Mg2TiZn6 (P6/mmm)

The starting structure is a calculated one from the Alexandria database (agm005792344).

How was it computed?
We optimised the atoms and lattice with plane-wave r2SCAN, keeping the symmetry. For comparison we relaxed it with the hybrid HSE06 and PBEsol.

Computing times, on virtual CPUs of a shared AMD EPYC server
Method | k-points | One run
r2SCAN | 5×5×12 | 37 s on 1 CPU
PBEsol | 5×5×12 | 20 s on 1 CPU
r2SCAN+D3(BJ)-ATM | 5×5×12 | 23 s on 1 CPU
HISS | 5×5×11 | 46 s on 6 CPUs
HSE06 | 5×5×11 | 44 s on 6 CPUs
One run is the wall time to compute the 9-atom cell from scratch, at fixed geometry with those k-points, plus any analysis of its bands, orbitals and charges, which differs between methods.

The resistivity is only the part that phonons cause in a perfect, ordered crystal, by the Boltzmann equation with harmonic phonons and no thermal expansion. In tests, half of 74 compounds measured 1.1 to 2 times r2SCAN's value, or 1.2 to 2.1 times PBEsol's, in part from their defects. A quarter measured more, carbides often several times as much, and a few about a third less than was computed. The mean over directions is the inverse of the mean conductivity, and is near a polycrystal's value. HSE06 tends to make a metal's bands too wide and its moments too large, so a GGA is often nearer to measurement. The density of states is a broadened average over interpolated bands, and can be 20% or more from the value at the Fermi level itself.

What does the calculation predict?
Property | r2SCAN | HSE06 | PBEsol
Formation energy (eV/atom) | −0.132 | −0.097 | −0.125
Volume per atom (Å³) | 15.73 | 16.29 | 15.50
Resistivity from phonons at 300 K (mean over directions), in μΩ cm | 30.4 | n/a | 23.9
Bulk modulus (GPa) | n/a | n/a | 83
Density of states at E_F (states/eV per atom) | 0.50 | 0.46 | 0.51

It has no band gap in r2SCAN, and the states at the Fermi level are mainly Ti d and Zn p. It has none in HISS or HSE06 either.

What is known of its stability?
At 0 K, r2SCAN finds no imaginary vibration in a supercell of 180 atoms.

Where are the atoms?
The crystal is hexagonal, P6/mmm (No. 191), with a = 7.529 Å, c = 2.883 Å. Its sites are Mg 2c (1/3, 2/3, 0); Ti 1a (0, 0, 0); Zn 6k (0, 0.3297, 1/2).